Computed properties of Be2AlGaSi2N6 (P1)

Be2AlGaSi2N6 was derived from BeAlSiN3 (Cc) by replacing 50% of the Al by Ga in an ordered pattern.

VASP relaxed the cell in r2SCAN, with PBE PAW potentials (Be, N, Al, Si, Ga_d), a 520 eV cutoff, Gaussian smearing of 0.02 eV. A copy was also relaxed with the hybrid HSE06 (VASP) and PBEsol (VASP).

Computing times, on virtual CPUs of a shared Intel Xeon server
Method | k-points | One run
r2SCAN (VASP) | 6×6×6 | not given
PBEsol (VASP) | 6×6×6 | not given
SCAN (GPAW) | 6×6×6 | 17 min on 4 CPUs
mBEEF (VASP) | 6×6×6 | not given
DD-r2SCANH (VASP) | 4×4×3 | not given
HSE06 (VASP) | 3×3×3 | not given
RPA@r2SCAN (VASP) | n/a | not given
One run is the wall time to compute the 12-atom cell from scratch, at fixed geometry with those k-points, plus any analysis of its bands, orbitals and charges, which differs between methods. One run of DD-r2SCANH (VASP) leaves out the run for its permittivity. Semilocal runs correct the energies, forces and stresses of HSE06 (VASP) for a coarse k-mesh, and a single run's time leaves them out. The RPA's time for a cell covers about twenty starts of its program, on the primitive cell and several k-meshes, which count as one run.

The HSE06 k-mesh is coarse, which can put its gap about 0.05 eV off.

data_Be2AlGaSi2N6
_symmetry_space_group_name_H-M 'P1'
_symmetry_Int_Tables_number 1
_cell_length_a 5.139
_cell_length_b 5.141
_cell_length_c 5.637
_cell_angle_alpha 63.08
_cell_angle_beta 89.96
_cell_angle_gamma 60.02
loop_
_atom_site_label
_atom_site_fract_x
_atom_site_fract_y
_atom_site_fract_z
Be1 0.0841 0.0002 0.0006
Be2 0.9157 0.0002 0.4996
N1 0.3786 0.0614 0.885
N2 0.566 0.0613 0.3732
N3 0.8419 0.4331 0.3567
N4 0.7137 0.437 0.8555
N5 0.0236 0.7636 0.8804
N6 0.2077 0.7781 0.3751
Ga1 0.2442 0.3467 0.4864
Al1 0.4104 0.3468 0.9861
Si1 0.7443 0.6795 0.9859
Si2 0.5749 0.6821 0.4846

At 0 K, PBEsol finds no imaginary vibration at the zone centre. The RPA's numerical error is about 5 meV per atom in a crystal with a clear gap and 15 in one without, or at times three times that, so it doesn't resolve smaller differences. In RPA@r2SCAN (VASP), at the r2SCAN geometry, this crystal's formation energy from the elements is −1.236 eV/atom, and its energy of mixing from BeAlSiN3 and BeGaSiN3 in the Cc structure is 0.8 meV/atom.

Property | r2SCAN | HSE06 | PBEsol
Band gap (eV) | 5.19 | 6.14 | 4.50
Formation energy (eV/atom) | −1.312 | −1.226 | −1.235
Volume per atom (Å³) | 9.17 | 9.09 | 9.16
Mean static permittivity | n/a | n/a | 9.4
Bulk modulus (GPa) | 221 | n/a | 215

In r2SCAN the gap is direct; the valence edge is mainly N p.